Relaxed structures: Cd2Mg5Te7

In Cd2Mg5Te7, every Te atom was replaced by O, S or Se. Each began in the structure of Cd2Mg5Te7, and the atoms and the lattice relaxed within its symmetry.

Cd2Mg5Te7 (R3m), relaxed in PBEsol (our DFT code):
{"group": "R3m", "cell": {"a": 4.568, "c": 78.093}, "sites": [["Cd", "3a", 0, 0, 0.4998], ["Cd", "3a", 0, 0, 0.6428], ["Mg", "3a", 0, 0, 0.0715], ["Mg", "3a", 0, 0, 0.2145], ["Mg", "3a", 0, 0, 0.3574], ["Mg", "3a", 0, 0, 0.7857], ["Mg", "3a", 0, 0, 0.9286], ["Te", "3a", 0, 0, 0.0358], ["Te", "3a", 0, 0, 0.1788], ["Te", "3a", 0, 0, 0.3217], ["Te", "3a", 0, 0, 0.4639], ["Te", "3a", 0, 0, 0.6068], ["Te", "3a", 0, 0, 0.7499], ["Te", "3a", 0, 0, 0.8928]]}

Cd2Mg5Te7 (R3m), relaxed in LDA (CP2K):
{"group": "R3m", "cell": {"a": 4.55, "c": 77.816}, "sites": [["Cd", "3a", 0, 0, 0.3572], ["Cd", "3a", 0, 0, 0.5001], ["Mg", "3a", 0, 0, 0.0715], ["Mg", "3a", 0, 0, 0.2143], ["Mg", "3a", 0, 0, 0.6425], ["Mg", "3a", 0, 0, 0.7857], ["Mg", "3a", 0, 0, 0.9284], ["Te", "3a", 0, 0, 0.1072], ["Te", "3a", 0, 0, 0.25], ["Te", "3a", 0, 0, 0.3932], ["Te", "3a", 0, 0, 0.5361], ["Te", "3a", 0, 0, 0.6783], ["Te", "3a", 0, 0, 0.8214], ["Te", "3a", 0, 0, 0.9641]]}

Cd2Mg5O7 (R3m), relaxed in PBEsol (our DFT code):
{"group": "R3m", "cell": {"a": 3.306, "c": 57.915}, "sites": [["Cd", "3a", 0, 0, 0.4981], ["Cd", "3a", 0, 0, 0.6421], ["Mg", "3a", 0, 0, 0.0715], ["Mg", "3a", 0, 0, 0.2156], ["Mg", "3a", 0, 0, 0.3596], ["Mg", "3a", 0, 0, 0.7834], ["Mg", "3a", 0, 0, 0.9274], ["O", "3a", 0, 0, 0.0374], ["O", "3a", 0, 0, 0.1818], ["O", "3a", 0, 0, 0.3259], ["O", "3a", 0, 0, 0.4603], ["O", "3a", 0, 0, 0.6044], ["O", "3a", 0, 0, 0.7493], ["O", "3a", 0, 0, 0.8933]]}

Cd2Mg5O7 (R3m), relaxed in r2SCAN (our DFT code):
{"group": "R3m", "cell": {"a": 3.301, "c": 58.021}, "sites": [["Cd", "3a", 0, 0, 0.4981], ["Cd", "3a", 0, 0, 0.6422], ["Mg", "3a", 0, 0, 0.0714], ["Mg", "3a", 0, 0, 0.2156], ["Mg", "3a", 0, 0, 0.3597], ["Mg", "3a", 0, 0, 0.7831], ["Mg", "3a", 0, 0, 0.9273], ["O", "3a", 0, 0, 0.0375], ["O", "3a", 0, 0, 0.182], ["O", "3a", 0, 0, 0.3261], ["O", "3a", 0, 0, 0.4602], ["O", "3a", 0, 0, 0.6043], ["O", "3a", 0, 0, 0.7492], ["O", "3a", 0, 0, 0.8933]]}

Cd2Mg5S7 (R3m), relaxed in PBEsol (our DFT code):
{"group": "R3m", "cell": {"a": 4.035, "c": 69.005}, "sites": [["Cd", "3a", 0, 0, 0.3573], ["Cd", "3a", 0, 0, 0.5005], ["Mg", "3a", 0, 0, 0.0716], ["Mg", "3a", 0, 0, 0.2148], ["Mg", "3a", 0, 0, 0.642], ["Mg", "3a", 0, 0, 0.7852], ["Mg", "3a", 0, 0, 0.9284], ["S", "3a", 0, 0, 0.1071], ["S", "3a", 0, 0, 0.2503], ["S", "3a", 0, 0, 0.3938], ["S", "3a", 0, 0, 0.537], ["S", "3a", 0, 0, 0.6774], ["S", "3a", 0, 0, 0.8206], ["S", "3a", 0, 0, 0.9639]]}

Cd2Mg5Se7 (R3m), relaxed in r2SCAN (our DFT code):
{"group": "R3m", "cell": {"a": 4.245, "c": 72.703}, "sites": [["Cd", "3a", 0, 0, 0.4994], ["Cd", "3a", 0, 0, 0.6427], ["Mg", "3a", 0, 0, 0.0715], ["Mg", "3a", 0, 0, 0.2148], ["Mg", "3a", 0, 0, 0.3581], ["Mg", "3a", 0, 0, 0.7851], ["Mg", "3a", 0, 0, 0.9283], ["Se", "3a", 0, 0, 0.0361], ["Se", "3a", 0, 0, 0.1795], ["Se", "3a", 0, 0, 0.3227], ["Se", "3a", 0, 0, 0.463], ["Se", "3a", 0, 0, 0.6062], ["Se", "3a", 0, 0, 0.7497], ["Se", "3a", 0, 0, 0.8929]]}

Cd2Mg5Se7 (R3m), relaxed in LDA (CP2K):
{"group": "R3m", "cell": {"a": 4.218, "c": 71.971}, "sites": [["Cd", "3a", 0, 0, 0.4997], ["Cd", "3a", 0, 0, 0.6427], ["Mg", "3a", 0, 0, 0.0715], ["Mg", "3a", 0, 0, 0.2148], ["Mg", "3a", 0, 0, 0.3578], ["Mg", "3a", 0, 0, 0.7854], ["Mg", "3a", 0, 0, 0.9286], ["Se", "3a", 0, 0, 0.0359], ["Se", "3a", 0, 0, 0.1791], ["Se", "3a", 0, 0, 0.3222], ["Se", "3a", 0, 0, 0.4633], ["Se", "3a", 0, 0, 0.6064], ["Se", "3a", 0, 0, 0.7497], ["Se", "3a", 0, 0, 0.8929]]}
